Cubic InAuPdBi from first principles

This crystal was built from InAuPdSn (F-43m; itself made from Pd2AuIn by substitution) by replacing Sn by Bi.

r2SCAN: meta-GGA DFT (VASP), gave the structure
LDA: plane-wave DFT (VASP), relaxed for itself
PET-OMat-S: machine-learned potential, relaxed for itself

Computing times, on virtual CPUs of a shared server
Method | k-points | One run
r2SCAN (VASP) | 10×10×10 | not given
r2SCAN (GPAW) | 10×10×10 | 3.3 min on 4 CPUs
LDA (VASP) | 10×10×10 | not given
r2SCAN+rVV10 (VASP) | 10×10×10 | not given
PET-OMat-S | n/a | under 1 s on 1 CPU
One run is the wall time to compute the 4-atom cell from scratch, at fixed geometry with those k-points, plus any analysis of its bands, orbitals and charges, which differs between methods.

A machine-learned potential finds that this structure, once disturbed, distorts and gains at least 304 meV per atom. The density of states is a broadened average over interpolated bands, and can be 20% or more from the value at the Fermi level itself. The Fermi velocity is from interpolated bands, which at times puts it 10 to 20% too low.

data_InAuPdBi
_symmetry_space_group_name_H-M 'F-43m'
_symmetry_Int_Tables_number 216
_cell_length_a 7.002
_cell_length_b 7.002
_cell_length_c 7.002
_cell_angle_alpha 90
_cell_angle_beta 90
_cell_angle_gamma 90
loop_
_atom_site_label
_atom_site_fract_x
_atom_site_fract_y
_atom_site_fract_z
Pd1 0.25 0.25 0.75
In1 0 0 0
Bi1 0.25 0.25 0.25
Au1 0 0 0.5

At 0 K, PET-OMat-S finds it unstable, with imaginary vibration at the zone centre (down to 29i cm⁻¹). In r2SCAN it is unstable against its elements.

Formation energy (eV/atom): r2SCAN gives 0.134, LDA gives 0.117, PET-OMat-S gives 0.033
Volume per atom (Å³): r2SCAN gives 21.46, LDA gives 20.20, PET-OMat-S gives 22.01
Density of states at E_F (states/eV per atom): r2SCAN gives 0.83, LDA gives 0.80
Mean Fermi velocity (10⁵ m/s): r2SCAN gives 5.3, LDA gives 5.2

It has no band gap in r2SCAN.